Relaxed structures: Sn2S3Se

Biaxial strain was applied to Sn2S3Se in the (001) plane. Positive strain is tensile. Indices refer to the conventional cell of the ordered crystal (C2/m). The atoms and the rest of the lattice relaxed, so that the only stress is the imposed one.

Sn2S3Se (C2/m), relaxed in r2SCAN+D3(BJ) (VASP):
{"group": "C2/m", "cell": {"a": 16.137, "b": 3.704, "c": 12.433, "beta": 128.74}, "sites": [["S", "4i", 0.0628, 0, 0.1948], ["S", "4i", 0.1857, 0.5, 0.0545], ["S", "4i", 0.1899, 0, 0.5586], ["Se", "4i", 0.0657, 0.5, 0.6842], ["Sn", "4i", 0.1255, 0, 0.8766], ["Sn", "4i", 0.1258, 0.5, 0.3761]]}

Sn2S3Se (C2/m), -1% biaxial strain in the (001) plane, relaxed in r2SCAN+D3(BJ) (VASP):
{"group": "C2/m", "cell": {"a": 15.977, "b": 3.667, "c": 12.455, "beta": 128.21}, "sites": [["S", "4i", 0.0649, 0, 0.1963], ["S", "4i", 0.1835, 0.5, 0.053], ["S", "4i", 0.1878, 0, 0.5571], ["Se", "4i", 0.0678, 0.5, 0.6856], ["Sn", "4i", 0.1255, 0, 0.8765], ["Sn", "4i", 0.1257, 0.5, 0.3761]]}

Sn2S3Se (C2/m), -1% biaxial strain in the (001) plane, relaxed in rev-vdW-DF2 (VASP):
{"group": "C2/m", "cell": {"a": 15.974, "b": 3.694, "c": 12.398, "beta": 127.72}, "sites": [["S", "4i", 0.0655, 0, 0.1942], ["S", "4i", 0.1832, 0.5, 0.0553], ["S", "4i", 0.1873, 0, 0.5589], ["Se", "4i", 0.0685, 0.5, 0.6838], ["Sn", "4i", 0.1254, 0, 0.8768], ["Sn", "4i", 0.1257, 0.5, 0.3758]]}

Sn2S3Se (C2/m), +1% biaxial strain in the (001) plane, relaxed in r2SCAN+D3(BJ) (VASP):
{"group": "C2/m", "cell": {"a": 16.301, "b": 3.741, "c": 12.453, "beta": 129.33}, "sites": [["S", "4i", 0.0609, 0, 0.194], ["S", "4i", 0.1875, 0.5, 0.0554], ["S", "4i", 0.1917, 0, 0.5597], ["Se", "4i", 0.0638, 0.5, 0.6832], ["Sn", "4i", 0.1256, 0, 0.8766], ["Sn", "4i", 0.1258, 0.5, 0.3762]]}

Sn2S3Se (C2/m), +1% biaxial strain in the (001) plane, relaxed in rev-vdW-DF2 (VASP):
{"group": "C2/m", "cell": {"a": 16.296, "b": 3.769, "c": 12.377, "beta": 128.81}, "sites": [["S", "4i", 0.0615, 0, 0.1917], ["S", "4i", 0.1874, 0.5, 0.0581], ["S", "4i", 0.1913, 0, 0.5616], ["Se", "4i", 0.0644, 0.5, 0.6812], ["Sn", "4i", 0.1255, 0, 0.8772], ["Sn", "4i", 0.1257, 0.5, 0.3759]]}

Sn2S3Se (C2/m), +2% biaxial strain in the (001) plane, relaxed in r2SCAN+D3(BJ) (VASP):
{"group": "C2/m", "cell": {"a": 16.463, "b": 3.778, "c": 12.493, "beta": 129.94}, "sites": [["S", "4i", 0.0591, 0, 0.1934], ["S", "4i", 0.1891, 0.5, 0.0559], ["S", "4i", 0.1935, 0, 0.5605], ["Se", "4i", 0.0621, 0.5, 0.6823], ["Sn", "4i", 0.1257, 0, 0.8765], ["Sn", "4i", 0.1258, 0.5, 0.3763]]}

Sn2S3Se (C2/m), +2% biaxial strain in the (001) plane, relaxed in rev-vdW-DF2 (VASP):
{"group": "C2/m", "cell": {"a": 16.458, "b": 3.806, "c": 12.413, "beta": 129.42}, "sites": [["S", "4i", 0.0597, 0, 0.1911], ["S", "4i", 0.1891, 0.5, 0.0587], ["S", "4i", 0.1931, 0, 0.5625], ["Se", "4i", 0.0627, 0.5, 0.6805], ["Sn", "4i", 0.1257, 0, 0.8772], ["Sn", "4i", 0.1257, 0.5, 0.376]]}

Sn2S3Se (C2/m), +2% biaxial strain in the (001) plane, other dimensions held, relaxed in r2SCAN+D3(BJ) (VASP):
{"group": "C2/m", "cell": {"a": 16.462, "b": 3.778, "c": 12.526, "beta": 129.28}, "sites": [["S", "4i", 0.06, 0, 0.1952], ["S", "4i", 0.188, 0.5, 0.054], ["S", "4i", 0.1926, 0, 0.5591], ["Se", "4i", 0.063, 0.5, 0.6835], ["Sn", "4i", 0.1258, 0, 0.8761], ["Sn", "4i", 0.1259, 0.5, 0.3765]]}

Sn2S3Se (C2/m), +2% biaxial strain in the (001) plane, other dimensions held, relaxed in rev-vdW-DF2 (VASP):
{"group": "C2/m", "cell": {"a": 16.458, "b": 3.806, "c": 12.461, "beta": 128.79}, "sites": [["S", "4i", 0.0606, 0, 0.1931], ["S", "4i", 0.1877, 0.5, 0.0563], ["S", "4i", 0.1922, 0, 0.561], ["Se", "4i", 0.0636, 0.5, 0.6815], ["Sn", "4i", 0.1257, 0, 0.8765], ["Sn", "4i", 0.1258, 0.5, 0.3763]]}
